Relaxed structures: TaNb2N3

Biaxial strain was applied to TaNb2N3 in the (0001) plane. Positive strain is tensile. The atoms and the rest of the lattice relaxed, so that the only stress is the imposed one.

TaNb2N3 (R32), -1% biaxial strain in the (0001) plane, relaxed in PBEsol (VASP):
{"group": "R32", "cell": {"a": 5.026, "c": 8.62}, "sites": [["N", "9e", 0, 0.6641, 0.5], ["Nb", "6c", 0, 0, 0.3339], ["Ta", "3a", 0, 0, 0]]}

TaNb2N3 (R32), -2% biaxial strain in the (0001) plane, relaxed in PBEsol (VASP):
{"group": "R32", "cell": {"a": 4.975, "c": 8.654}, "sites": [["N", "9e", 0, 0.6642, 0.5], ["Nb", "6c", 0, 0, 0.3339], ["Ta", "3a", 0, 0, 0]]}

TaNb2N3 (R32), -3% biaxial strain in the (0001) plane, relaxed in PBEsol (VASP):
{"group": "R32", "cell": {"a": 4.925, "c": 8.691}, "sites": [["N", "9e", 0, 0.6644, 0.5], ["Nb", "6c", 0, 0, 0.3339], ["Ta", "3a", 0, 0, 0]]}

TaNb2N3 (R32), -3% biaxial strain in the (0001) plane, other dimensions held, relaxed in PBEsol (VASP):
{"group": "R32", "cell": {"a": 4.925, "c": 8.587}, "sites": [["N", "9e", 0, 0.6644, 0.5], ["Nb", "6c", 0, 0, 0.3339], ["Ta", "3a", 0, 0, 0]]}
